NaLi3Cl3Br (Pm-3m)

NaLi3Cl3Br was built from Li4Cl3Br (Pm-3m) by replacing 25% of the Li by Na in an ordered pattern.

Our DFT code relaxed the cell in r2SCAN, with our DFT code's soft PAW datasets, plane waves to 500 eV, Gaussian smearing of 0.02 eV. That geometry also served for LDA (VASP). A copy was also relaxed with PBEsol (Quantum ESPRESSO) and the machine-learned potential MACE-MPA-0+D3(BJ).

Computing times, on virtual CPUs of a shared AMD EPYC server
Method | k-points | One run
r2SCAN (our DFT code) | 5×5×5 | 13 s on 1 CPU
PBEsol (Quantum ESPRESSO) | 5×5×5 | not given
LDA (VASP) | 5×5×5 | not given
HSE06 (VASP) | 3×3×3 | not given
HSE06+BSE (VASP) | 5×5×5 | not given
MACE-MPA-0+D3(BJ) | n/a | under 1 s on 1 CPU
One run is the wall time to compute the 8-atom cell from scratch, at fixed geometry with those k-points, plus any analysis of its bands, orbitals and charges, which differs between methods. The time of a method with +BSE in its name includes its semilocal bands and screening, but not the run whose gap it borrows.

The formation energy's elemental references include the Br2 molecule.

The crystal is cubic (Pm-3m). Its primitive cell in fractional coordinates:
a, b, c = 5.356, 5.356, 5.356 Å; α, β, γ = 90°, 90°, 90°
Na 0 0 0
Li 0 0.5 0.5
Li 0.5 0 0.5
Li 0.5 0.5 0
Cl 0.5 0 0
Cl 0 0.5 0
Cl 0 0 0.5
Br 0.5 0.5 0.5

Na has 6 Cl at 2.68 Å; Li has 2 Br at 2.68 and 4 Cl at 2.68 Å.

At 0 K, r2SCAN finds no imaginary vibration at the zone centre. Its r2SCAN energy of mixing from Li4Cl3Br and Na4Cl3Br in the Pm-3m structure is +16 meV/atom.

Property | r2SCAN | PBEsol | MACE-MPA-0+D3(BJ) | LDA
Band gap (eV) | 6.45 | 5.50 | n/a | 5.26
Formation energy (eV/atom) | −1.993 | −1.797 | −1.958 | n/a
Volume per atom (Å³) | 19.20 | 18.79 | 18.54 | n/a
Mean static permittivity | 58.1 | 42.7 | n/a | n/a
Bulk modulus (GPa) | n/a | 31 | 37 | n/a
Harmonic-mean electron mass (m_e) | 0.420 | 0.405 | n/a | 0.394
Harmonic-mean hole mass (m_e) | n/a | n/a | n/a | 1.07
Long-wavelength refractive index | 1.67 | 1.74 | n/a | 1.74

In r2SCAN the gap is direct; the valence edge is mainly Cl p and Br p; the conduction edge is mainly Li s and Cl s. Excitons were added by the Bethe-Salpeter equation (HSE06+BSE, in VASP), on PBEsol bands moved rigidly to the gap of HSE06. In tests, such excitons' binding energies lay up to 35% above those of published calculations. The ions are held still. In a polar crystal their screening weakens the real binding, at times severalfold if it is well under 1 eV. The equation's k-mesh and limited bands can put its refractive index 5% off, or 10% near the absorption edge. HSE06's gap is often 1 to 3 eV too narrow in a wide-gap crystal, and about 1 eV in a thin film, which puts the excitons too low by as much, and an index up to 15% too high. In HSE06+BSE, the lowest direct exciton's binding energy is 0.75 eV, the lowest bright exciton's energy is 6.20 eV and the mean refractive index at 589 nm is 1.88. The binding energy counts from the smallest direct gap, and that exciton is bright.